Computed properties of AuAlN2 (R3m)

AuAlN2 was built from GaAlBi2 (P-4m2; itself made from GaBi by substitution) by replacing Bi by N, then rearranging the Al and Ga atoms into a pattern of space group R3m, then replacing Ga by Au.

Method
Structure relaxed by PBE in the program VASP. Relaxed separately: the machine-learned potential PET-MAD-S 1.6 and PBEsol (Quantum ESPRESSO).

Computing times, on virtual CPUs of a shared server
Method | k-points | One run
PBE (VASP) | 12×12×12 | not given
PBEsol (Quantum ESPRESSO) | 12×12×12 | 1.8 min on 2 CPUs
rSCAN (GPAW) | 12×12×12 | not given
PET-MAD-S 1.6 | n/a | under 1 s on 1 CPU
One run is the wall time to compute the 4-atom cell from scratch, at fixed geometry with those k-points, plus any analysis of its bands, orbitals and charges, which differs between methods.

A machine-learned potential finds that this structure, once disturbed, distorts and gains at least 16 meV per atom. The density of states is a broadened average over interpolated bands, and can be 20% or more from the value at the Fermi level itself. The Fermi velocity is from interpolated bands, which at times puts it 10 to 20% too low.

Structure
The crystal is trigonal (R3m). Its primitive cell in JSON:
{"lattice_angstrom": [[3.2058, 0.0, 0.0], [1.6029, 1.6029, 2.2668], [-1.6029, -5.1807, 2.5299]], "species": ["Al", "Au", "N", "N"], "fractional": [[0.9965, 0.9965, 0.9895], [0.5037, 0.5037, 0.5112], [0.111, 0.111, 0.333], [0.6388, 0.6388, 0.9163]]}

Properties
Property | PBE | PET-MAD-S 1.6 | PBEsol
Formation energy (eV/atom) | 0.207 | 0.147 | n/a
Volume per atom (Å³) | 12.66 | 12.46 | 12.29
Bulk modulus (GPa) | n/a | 161 | n/a
Density of states at E_F (states/eV per atom) | 0.61 | n/a | 0.58
Highest phonon at Γ (cm⁻¹) | 669 | 699 | n/a
Mean Fermi velocity (10⁵ m/s) | 2.8 | n/a | 2.9

It has no band gap in PBE, and the states at the Fermi level are mainly N p and Au d.

Stability
At 0 K, PBE finds no imaginary vibration at the zone centre, though PET-MAD-S 1.6 finds it unstable, with imaginary vibration in a supercell of 16 atoms (down to 92i cm⁻¹). In PBE it is unstable against its elements.